Trigonal In4P3Sb from first principles

This crystal was derived from In4As3Sb (P3m1; itself made from InAs by substitution) by replacing As by P.

PBE: plane-wave DFT (our DFT code), gave the structure
PET-OMat-S: machine-learned potential, relaxed for itself

Computing times, on virtual CPUs of a shared Intel Xeon (Granite Rapids) server
Method | k-points | One run
PBE (our DFT code) | 7×7×2 | 56 s on 1 CPU
LAK (VASP) | 7×7×2 | not given
HSE06+D3(BJ)-ATM (our DFT code) | 4×4×1 | 3 min on 1 CPU
PET-OMat-S | n/a | under 1 s on 1 CPU
One run is the wall time to compute the 8-atom cell from scratch, at fixed geometry with those k-points, plus any analysis of its bands, orbitals and charges, which differs between methods.

The formation energy's elemental references include orthorhombic P.

The crystal is trigonal (P3m1). Its primitive cell in JSON:
{"lattice_angstrom": [[4.3209, 0.0, 0.0], [-2.1605, 3.742, 0.0], [0.0, 0.0, 14.2425]], "species": ["P", "P", "P", "In", "In", "In", "In", "Sb"], "fractional": [[0.6667, 0.3333, 0.177], [0.0, 0.0, 0.9383], [0.6667, 0.3333, 0.6995], [0.0, 0.0, 0.2329], [0.6667, 0.3333, 0.9943], [0.0, 0.0, 0.7562], [0.6667, 0.3333, 0.5187], [0.0, 0.0, 0.4343]]}

Formation energy (eV/atom): PBE gives −0.163, PET-OMat-S gives −0.157
Volume per atom (Å³): PBE gives 28.79, PET-OMat-S gives 28.78
Bulk modulus (GPa): PBE gives 51, PET-OMat-S gives 49
Shear modulus (GPa): PBE gives 24, PET-OMat-S gives 24
Highest TO phonon at Γ (cm⁻¹): PBE gives 304, PET-OMat-S gives 301

It has no band gap in PBE.

At 0 K, PBE finds no imaginary vibration at the zone centre, though PET-OMat-S finds a vibration that is very soft or unstable.